Relaxed structures: ZnGa2S4

In ZnGa2S4, one S atom in 16 was replaced by P or As. All runs used one cell of 28 atoms, in which the atoms and the lattice relaxed.

ZnGa2S4 (P-42m), relaxed in HSE06:
{"group": "P-42m", "cell": {"a": 5.202, "c": 5.431}, "sites": [["Ga", "2f", 0, 0.5, 0.5], ["S", "4n", 0.2618, 0.2618, 0.2477], ["Zn", "1a", 0, 0, 0]]}

ZnGa2S4 (P-42m), relaxed in PBEsol:
{"group": "P-42m", "cell": {"a": 5.158, "c": 5.321}, "sites": [["Ga", "2f", 0, 0.5, 0.5], ["S", "4n", 0.2654, 0.2654, 0.24], ["Zn", "1a", 0, 0, 0]]}

ZnGa2S4 (P-42m), relaxed in r2SCAN+rVV10:
{"group": "P-42m", "cell": {"a": 5.166, "c": 5.345}, "sites": [["Ga", "2f", 0, 0.5, 0.5], ["S", "4n", 0.2637, 0.2637, 0.243], ["Zn", "1a", 0, 0, 0]]}

P substituting for S in ZnGa2S4 (P-42m), 1 in 16, spin-polarized, relaxed in HSE06:
28
Lattice="5.2051 5.2051 5.5108 -5.2654 5.2161 -5.4629 -5.2161 5.2654 5.4629" pbc="T T T"
P -3.979 6.502 -4.068
S -1.381 6.565 -1.301
S -3.916 9.101 -1.301
S -1.384 3.888 1.385
S -3.891 6.591 1.359
S -6.593 9.097 1.385
S -1.376 9.105 1.407
Ga -2.624 5.253 2.729
Ga -5.228 7.857 2.729
Ga 0 2.672 2.76
Ga 2.572 5.211 2.758
Ga -0.02 7.839 2.771
Ga -7.81 10.481 2.76
Ga -2.642 10.462 2.771
Ga -5.27 13.054 2.758
S -1.394 6.596 4.135
S 3.808 6.564 4.124
S -3.885 9.088 4.135
S -3.917 14.29 4.124
S 1.328 9.06 4.171
S -1.422 11.809 4.171
Zn -5.21 5.272 5.351
Zn -0.002 5.256 5.491
Zn -0.053 10.429 5.499
Zn -5.226 10.479 5.491
S 1.365 6.599 6.857
S -1.426 9.056 6.867
S -3.882 11.847 6.857

P substituting for S in ZnGa2S4 (P-42m), 1 in 16, spin-polarized, relaxed in PBEsol:
28
Lattice="5.1475 5.1475 5.4045 -5.2195 5.1684 -5.3553 -5.1684 5.2195 5.3553" pbc="T T T"
S -1.399 6.515 -1.225
S -3.873 8.989 -1.225
S -1.394 3.822 1.323
S -3.847 6.541 1.295
S -6.566 8.994 1.323
S -1.381 9.007 1.34
Ga 0.017 2.63 2.692
Ga -2.603 5.196 2.676
Ga 2.534 5.151 2.713
Ga -5.192 7.785 2.676
Ga -0.024 7.76 2.717
Ga -7.757 10.405 2.692
Ga -2.628 10.363 2.717
Ga -5.237 12.922 2.713
S -1.409 6.55 4.095
S 3.741 6.51 4.09
S -3.838 8.979 4.095
S 1.324 8.953 4.13
S -1.435 11.712 4.13
S -3.878 14.129 4.09
Zn -5.142 5.246 5.254
Zn -0.015 5.201 5.385
Zn -0.07 10.318 5.387
Zn -5.187 10.373 5.385
P -3.831 6.557 6.649
S 1.358 6.553 6.683
S -1.451 8.937 6.699
S -3.835 11.746 6.683

P substituting for S in ZnGa2S4 (P-42m), 1 in 16, spin-polarized, relaxed in r2SCAN:
28
Lattice="5.1901 5.1901 5.4606 -5.2509 5.202 -5.4134 -5.202 5.2509 5.4134" pbc="T T T"
P -3.958 6.495 -4.05
S -1.382 6.549 -1.275
S -3.904 9.071 -1.275
S -3.879 6.574 1.334
S -1.384 3.872 1.359
S -6.581 9.069 1.359
S -1.376 9.077 1.377
Ga 0.005 2.66 2.729
Ga -2.618 5.235 2.704
Ga 2.564 5.196 2.735
Ga -5.217 7.835 2.704
Ga -0.021 7.817 2.745
Ga -2.636 10.432 2.745
Ga -7.793 10.458 2.729
Ga -5.257 13.017 2.735
S 3.794 6.547 4.103
S -1.393 6.579 4.111
S 1.326 9.034 4.145
S -3.874 9.06 4.111
S -1.419 11.779 4.145
S -3.906 14.247 4.103
Zn -5.188 5.265 5.31
Zn -0.004 5.239 5.441
Zn -5.214 10.449 5.441
Zn -0.053 10.399 5.448
S 1.361 6.583 6.781
S -1.425 9.028 6.791
S -3.87 11.814 6.781

As substituting for S in ZnGa2S4 (P-42m), 1 in 16, spin-polarized, relaxed in HSE06:
28
Lattice="5.2156 5.2156 5.5421 -5.294 5.227 -5.477 -5.227 5.294 5.477" pbc="T T T"
S -1.388 6.571 -1.288
S -3.951 9.133 -1.288
S -1.401 3.914 1.406
S -3.908 6.613 1.373
S -6.607 9.12 1.406
S -1.392 9.129 1.44
Ga -2.64 5.279 2.744
Ga -5.242 7.881 2.744
Ga -0.014 2.701 2.784
Ga 2.564 5.223 2.774
Ga -0.024 7.859 2.795
Ga -7.82 10.508 2.784
Ga -2.662 10.497 2.795
Ga -5.298 13.085 2.774
S 3.798 6.573 4.144
S -3.948 14.319 4.144
S -1.399 6.613 4.156
S -3.908 9.122 4.156
S 1.317 9.079 4.205
S -1.442 11.838 4.205
Zn -0.002 5.277 5.522
Zn -5.244 10.519 5.522
Zn -0.057 10.464 5.528
As -3.886 6.635 6.798
S 1.369 6.62 6.89
S -1.428 9.093 6.907
S -3.902 11.89 6.89
Zn -0.047 10.474 10.862

As substituting for S in ZnGa2S4 (P-42m), 1 in 16, spin-polarized, relaxed in PBEsol:
28
Lattice="5.1574 5.1574 5.432 -5.2455 5.1809 -5.3697 -5.1809 5.2455 5.3697" pbc="T T T"
S -1.405 6.522 -1.213
S -3.904 9.021 -1.213
S -1.411 3.845 1.343
S -3.865 6.561 1.31
S -6.581 9.015 1.343
S -1.399 9.028 1.371
Ga 0.006 2.655 2.714
Ga -2.619 5.219 2.69
Ga 2.524 5.163 2.729
Ga -5.207 7.808 2.69
Ga -0.027 7.78 2.738
Ga -7.771 10.432 2.714
Ga -2.647 10.399 2.738
Ga -5.264 12.95 2.729
S 3.731 6.52 4.108
S -1.412 6.565 4.113
S -3.861 9.014 4.113
S -3.906 14.158 4.108
S 1.314 8.973 4.159
S -1.453 11.74 4.159
Zn -0.017 5.219 5.415
Zn -5.207 10.41 5.415
Zn -0.074 10.352 5.411
As -3.781 6.645 6.58
S 1.36 6.571 6.713
S -1.452 8.974 6.738
S -3.855 11.786 6.713
Zn -0.043 10.383 10.655

As substituting for S in ZnGa2S4 (P-42m), 1 in 16, spin-polarized, relaxed in r2SCAN:
28
Lattice="5.2006 5.2006 5.4905 -5.2774 5.2138 -5.4291 -5.2138 5.2774 5.4291" pbc="T T T"
S -1.387 6.556 -1.263
S -3.935 9.104 -1.263
S -3.896 6.596 1.348
S -1.4 3.897 1.379
S -6.594 9.091 1.379
S -1.392 9.099 1.409
Ga -2.633 5.26 2.719
Ga -5.231 7.859 2.719
Ga -0.008 2.687 2.754
Ga 2.556 5.208 2.751
Ga -0.024 7.837 2.768
Ga -7.804 10.483 2.754
Ga -2.654 10.467 2.768
Ga -5.284 13.047 2.751
S -1.397 6.596 4.13
S 3.785 6.556 4.12
S -3.896 9.094 4.13
S -3.935 14.277 4.12
S 1.316 9.054 4.177
S -1.437 11.807 4.177
Zn -0.004 5.259 5.472
Zn -0.057 10.434 5.476
Zn -5.232 10.487 5.472
As -3.865 6.626 6.718
S 1.364 6.602 6.814
S -1.426 9.065 6.832
S -3.889 11.856 6.814
Zn -0.044 10.447 10.771

As substituting for S in ZnGa2S4 (P-42m), 1 in 16, spin-polarized, relaxed in r2SCAN+rVV10:
28
Lattice="5.1739 5.1739 5.451 -5.2533 5.1901 -5.39 -5.1901 5.2533 5.39" pbc="T T T"
S -1.392 6.534 -1.24
S -3.909 9.051 -1.24
S -3.872 6.571 1.328
S -1.403 3.868 1.358
S -6.575 9.041 1.358
S -1.394 9.049 1.387
Ga -0.006 2.673 2.734
Ga -2.621 5.234 2.699
Ga 2.541 5.181 2.732
Ga -5.209 7.823 2.699
Ga -0.023 7.799 2.747
Ga -7.77 10.437 2.734
Ga -2.644 10.42 2.747
Ga -5.262 12.985 2.732
S 3.755 6.533 4.104
S -1.399 6.571 4.111
S -3.872 9.044 4.111
S -3.91 14.199 4.104
S 1.316 9.001 4.16
S -1.442 11.759 4.16
Zn -0.007 5.233 5.432
Zn -5.21 10.436 5.432
Zn -0.061 10.382 5.435
As -3.837 6.606 6.656
S 1.363 6.578 6.753
S -1.432 9.012 6.772
S -3.866 11.806 6.753
Zn -0.046 10.397 10.691
